Relaxed structures: Ag3AuIn8

The Au and Ag atoms of Ag3AuIn8 were arranged in different patterns on the sites that they share. All patterns used one cell of 24 atoms with 8 of these sites, and the atoms and the lattice relaxed.

Ag3AuIn8 (P422), relaxed in r2SCAN:
{"group": "P422", "cell": {"a": 6.814, "c": 5.795}, "sites": [["Ag", "1b", 0, 0, 0.5], ["Ag", "1c", 0.5, 0.5, 0], ["Ag", "1d", 0.5, 0.5, 0.5], ["Au", "1a", 0, 0, 0], ["In", "8p", 0.1554, 0.3428, 0.2484]]}

Ag3AuIn8 (Ibam), relaxed in PBEsol:
{"group": "Ibam", "cell": {"a": 9.577, "b": 11.416, "c": 9.568}, "sites": [["Ag", "4a", 0, 0, 0.25], ["Ag", "8g", 0, 0.2476, 0.25], ["Au", "4b", 0, 0.5, 0.25], ["In", "8j", 0.0921, 0.3754, 0], ["In", "8j", 0.0965, 0.125, 0.5], ["In", "16k", 0.249, 0.376, 0.3442]]}

Ag3AuIn8 (I4122), relaxed in PBEsol:
{"group": "I4_122", "cell": {"a": 9.569, "c": 11.424}, "sites": [["Ag", "4b", 0, 0, 0.5], ["Ag", "8c", 0, 0, 0.2528], ["Au", "4a", 0, 0, 0], ["In", "8f", 0.0925, 0.75, 0.125], ["In", "8f", 0.0959, 0.75, 0.625], ["In", "16g", 0.0941, 0.2487, 0.8751]]}

Ag3AuIn8 (I4/m), relaxed in PBEsol:
{"group": "I4/m", "cell": {"a": 9.569, "c": 11.418}, "sites": [["Ag", "4e", 0, 0, 0.1222], ["Ag", "8g", 0, 0.5, 0.125], ["Au", "4e", 0, 0, 0.3712], ["In", "8h", 0.0912, 0.2478, 0.5], ["In", "8h", 0.0968, 0.2506, 0], ["In", "16i", 0.0943, 0.7503, 0.2497]]}
